Crystal record: Ta2MoW2CrN6 (C2/m)

This crystal was built from Ta2Mo3CrN6 (C2/m; itself made from MoN by substitution) by replacing 66.7% of the Mo by W in an ordered pattern.

VASP relaxed the cell in r2SCAN, with PBE PAW potentials (N, Cr, Mo_sv, Ta_pv, W_sv), a 520 eV cutoff, Gaussian smearing of 0.1 eV. A copy was also relaxed with PBEsol (VASP) and the machine-learned potential PET-OMat-S.

Computing times, on virtual CPUs of a shared Intel Xeon server
Method | k-points | One run
r2SCAN (VASP) | 10×5×10 | not given
PBEsol (VASP) | 10×5×10 | not given
MS-B86bl (VASP) | 10×5×10 | not given
PET-OMat-S | n/a | under 1 s on 1 CPU
PBEsol+DMFT (w2dynamics) | 12×6×12 | 14 min on 16 CPUs
One run is the wall time to compute the 12-atom cell from scratch, at fixed geometry with those k-points, plus any analysis of its bands, orbitals and charges, which differs between methods. DMFT's k-points and times are for primitive cells, which can have fewer atoms, and one run covers its bands and all the iterations of its loop.

The properties listed below are for a state with no moment on Cr. The density of states is a broadened average over interpolated bands, and can be 20% or more from the value at the Fermi level itself. The k-mesh alone can make changes of about 3% in the density of states, so its trend here is hardly resolved.

data_Ta2MoW2CrN6
_symmetry_space_group_name_H-M 'C2/m'
_symmetry_Int_Tables_number 12
_cell_length_a 14.772
_cell_length_b 2.858
_cell_length_c 5.706
_cell_angle_alpha 90
_cell_angle_beta 90.08
_cell_angle_gamma 90
loop_
_atom_site_label
_atom_site_fract_x
_atom_site_fract_y
_atom_site_fract_z
N1 0.1115 0 0.2513
N2 0.4469 0 0.2574
N3 0.2227 0 0.7456
Cr1 0 0 0.5
W1 0.6651 0 0.0009
Mo1 0 0 0
Ta1 0.3403 0 0.4984

At 0 K, PET-OMat-S finds it unstable, with imaginary vibration in a supercell of 24 atoms (down to 102i cm⁻¹). Its r2SCAN energy of mixing from Ta2Mo3CrN6 and Ta2W3CrN6 in the C2/m structure is +4 meV/atom.

Formation energy (eV/atom): r2SCAN gives −0.612, PBEsol gives −0.736, PET-OMat-S gives −0.576
Volume per atom (Å³): r2SCAN gives 10.04, PBEsol gives 9.85, PET-OMat-S gives 10.10
Bulk modulus (GPa): PET-OMat-S gives 344
Density of states within 0.4 eV of E_F (states/eV per atom): r2SCAN gives 0.39, PBEsol gives 0.42

It has no band gap in r2SCAN. Dynamical mean-field theory (PBEsol+DMFT in w2dynamics; U = 5.7 eV and J = 0.7 eV on Cr d; U = 3.7 eV and J = 0.53 eV on Mo d; a static U of 6 eV on N p) describes the paramagnet at 600 K. Such results depend on U and J, and some true Mott insulators stay metals. The paramagnet is a Fermi liquid. It has a mass enhancement of 1.3 and no large unscreened d moment.